Relaxed structures: Nb2Mo2S5Se3

The amount of Sb in Nb2Mo2S5Se3 was varied, by putting it in place of one Se atom (site 3 of 3) in cells of 36 and 24 atoms. In each cell the atoms and the lattice relaxed.

Nb2Mo2S5Se3 (P3m1), relaxed in PBE+D3(BJ) (GPAW):
{"group": "P3m1", "cell": {"a": 3.263, "c": 24.508}, "sites": [["Mo", "1b", "1/3", "2/3", 0.1222], ["Mo", "1b", "1/3", "2/3", 0.6262], ["Nb", "1a", 0, 0, 0.3741], ["Nb", "1a", 0, 0, 0.8803], ["S", "1a", 0, 0, 0.0598], ["S", "1a", 0, 0, 0.1846], ["S", "1a", 0, 0, 0.5638], ["S", "1a", 0, 0, 0.6886], ["S", "1b", "1/3", "2/3", 0.9436], ["Se", "1b", "1/3", "2/3", 0.3031], ["Se", "1b", "1/3", "2/3", 0.4451], ["Se", "1b", "1/3", "2/3", 0.8085]]}

Nb2Mo2S5Se3 (P3m1), relaxed in rev-vdW-DF2 (CP2K):
{"group": "P3m1", "cell": {"a": 3.306, "c": 25.23}, "sites": [["Mo", "1b", "1/3", "2/3", 0.1216], ["Mo", "1b", "1/3", "2/3", 0.6263], ["Nb", "1a", 0, 0, 0.3739], ["Nb", "1a", 0, 0, 0.8811], ["S", "1a", 0, 0, 0.0605], ["S", "1a", 0, 0, 0.1826], ["S", "1a", 0, 0, 0.5652], ["S", "1a", 0, 0, 0.6874], ["S", "1b", "1/3", "2/3", 0.9429], ["Se", "1b", "1/3", "2/3", 0.3043], ["Se", "1b", "1/3", "2/3", 0.4435], ["Se", "1b", "1/3", "2/3", 0.8106]]}

Sb substituting for Se (site 3 of 3) in Nb2Mo2S5Se3 (P3m1), 11.1% Sb, relaxed in PBE+D3(BJ) (GPAW):
{"group": "P31m", "cell": {"a": 5.611, "c": 24.906}, "sites": [["Mo", "1a", 0, 0, 0.1245], ["Mo", "1a", 0, 0, 0.6219], ["Mo", "2b", "1/3", "2/3", 0.1245], ["Mo", "2b", "1/3", "2/3", 0.6216], ["Nb", "3c", 0, 0.6667, 0.3729], ["Nb", "3c", 0, 0.6677, 0.8866], ["S", "1a", 0, 0, 0.9483], ["S", "2b", "1/3", "2/3", 0.9493], ["S", "3c", 0, 0.6661, 0.6834], ["S", "3c", 0, 0.6666, 0.1862], ["S", "3c", 0, 0.6668, 0.0629], ["S", "3c", 0, 0.6668, 0.5599], ["Sb", "1a", 0, 0, 0.7947], ["Se", "1a", 0, 0, 0.3028], ["Se", "1a", 0, 0, 0.4432], ["Se", "2b", "1/3", "2/3", 0.3028], ["Se", "2b", "1/3", "2/3", 0.4432], ["Se", "2b", "1/3", "2/3", 0.8129]]}

Sb substituting for Se (site 3 of 3) in Nb2Mo2S5Se3 (P3m1), 11.1% Sb, relaxed in rev-vdW-DF2 (CP2K):
{"group": "P31m", "cell": {"a": 5.691, "c": 25.678}, "sites": [["Mo", "1a", 0, 0, 0.1241], ["Mo", "1a", 0, 0, 0.6214], ["Mo", "2b", "1/3", "2/3", 0.1241], ["Mo", "2b", "1/3", "2/3", 0.6211], ["Nb", "3c", 0, 0.6667, 0.3724], ["Nb", "3c", 0, 0.6682, 0.8881], ["S", "1a", 0, 0, 0.9482], ["S", "2b", "1/3", "2/3", 0.949], ["S", "3c", 0, 0.6657, 0.6814], ["S", "3c", 0, 0.6666, 0.1844], ["S", "3c", 0, 0.6668, 0.0639], ["S", "3c", 0, 0.667, 0.5608], ["Sb", "1a", 0, 0, 0.7976], ["Se", "1a", 0, 0, 0.3038], ["Se", "1a", 0, 0, 0.4411], ["Se", "2b", "1/3", "2/3", 0.3038], ["Se", "2b", "1/3", "2/3", 0.4411], ["Se", "2b", "1/3", "2/3", 0.8163]]}

Sb substituting for Se (site 3 of 3) in Nb2Mo2S5Se3 (P3m1), 16.7% Sb, relaxed in PBE+D3(BJ) (GPAW):
24
Lattice="3.2432 0 0 -1.6216 2.8087 0 0 0 49.8139" pbc="T T T"
S 1.622 0.936 1.385
Mo 0 0 2.92
S 1.622 0.936 4.453
Se 0 0 7.352
Nb 1.622 0.936 9.098
Se 0 0 10.847
S 1.622 0.936 13.761
Mo 0 0 15.298
S 1.622 0.936 16.836
Sb 0 0 19.931
Nb 1.622 0.936 22.269
S 0 0 23.818
S 1.622 0.936 26.674
Mo 0 0 28.207
S 1.622 0.936 29.743
Se 0 0 32.653
Nb 1.622 0.936 34.401
Se 0 0 36.149
S 1.622 0.936 39.051
Mo 0 0 40.585
S 1.622 0.936 42.121
Se 0 0 45.041
Nb 1.622 0.936 46.807
S 0 0 48.367

Sb substituting for Se (site 3 of 3) in Nb2Mo2S5Se3 (P3m1), 16.7% Sb, relaxed in rev-vdW-DF2 (CP2K):
24
Lattice="3.2899 0 0 -1.6449 2.8491 0 0 0 51.3423" pbc="T T T"
S 1.645 0.95 1.434
Mo 0 0 2.98
S 1.645 0.95 4.524
Se 0 0 7.603
Nb 1.645 0.95 9.363
Se 0 0 11.127
S 1.645 0.95 14.219
Mo 0 0 15.767
S 1.645 0.95 17.314
Sb 0 0 20.626
Nb 1.645 0.95 23
S 0 0 24.553
S 1.645 0.95 27.52
Mo 0 0 29.064
S 1.645 0.95 30.61
Se 0 0 33.688
Nb 1.645 0.95 35.45
Se 0 0 37.211
S 1.645 0.95 40.286
Mo 0 0 41.83
S 1.645 0.95 43.377
Se 0 0 46.477
Nb 1.645 0.95 48.259
S 0 0 49.825
